Relaxed structures: K2NbRuO6

In K2NbRuO6, every Nb atom was replaced by Zr, Hf or Ta. Each began in the structure of K2NbRuO6, and the atoms and the lattice relaxed within its symmetry.

K2NbRuO6 (Fm-3m), relaxed in TPSS (VASP):
{"group": "Fm-3m", "cell": {"a": 7.916}, "sites": [["K", "8c", 0.25, 0.25, 0.25], ["Nb", "4b", 0, 0, 0.5], ["O", "24e", 0, 0, 0.2476], ["Ru", "4a", 0, 0, 0]]}

K2ZrRuO6 (Fm-3m), relaxed in PBEsol (our DFT code):
{"group": "Fm-3m", "cell": {"a": 7.967}, "sites": [["K", "8c", 0.25, 0.25, 0.25], ["O", "24e", 0, 0, 0.2389], ["Ru", "4a", 0, 0, 0], ["Zr", "4b", 0, 0, 0.5]]}

K2ZrRuO6 (Fm-3m), relaxed in TM (VASP):
{"group": "Fm-3m", "cell": {"a": 8.021}, "sites": [["K", "8c", 0.25, 0.25, 0.25], ["O", "24e", 0, 0, 0.2395], ["Ru", "4a", 0, 0, 0], ["Zr", "4b", 0, 0, 0.5]]}

K2ZrRuO6 (Fm-3m), relaxed in TPSS (VASP):
{"group": "Fm-3m", "cell": {"a": 8.054}, "sites": [["K", "8c", 0.25, 0.25, 0.25], ["O", "24e", 0, 0, 0.2396], ["Ru", "4a", 0, 0, 0], ["Zr", "4b", 0, 0, 0.5]]}

K2HfRuO6 (Fm-3m), spin-polarized, relaxed in TPSS (VASP) (doubtful):
{"group": "Fm-3m", "cell": {"a": 8.017}, "sites": [["Hf", "4b", 0, 0, 0.5], ["K", "8c", 0.25, 0.25, 0.25], ["O", "24e", 0, 0, 0.2411], ["Ru", "4a", 0, 0, 0]]}

K2TaRuO6 (Fm-3m), spin-polarized, relaxed in TPSS (VASP) (doubtful):
{"group": "Fm-3m", "cell": {"a": 7.931}, "sites": [["K", "8c", 0.25, 0.25, 0.25], ["O", "24e", 0, 0, 0.248], ["Ru", "4a", 0, 0, 0], ["Ta", "4b", 0, 0, 0.5]]}

K2HfRuO6 (Fm-3m), held on the lattice of K2NbRuO6, relaxed in TPSS (VASP):
{"group": "Fm-3m", "cell": {"a": 7.916}, "sites": [["Hf", "4b", 0, 0, 0.5], ["K", "8c", 0.25, 0.25, 0.25], ["O", "24e", 0, 0, 0.2412], ["Ru", "4a", 0, 0, 0]]}
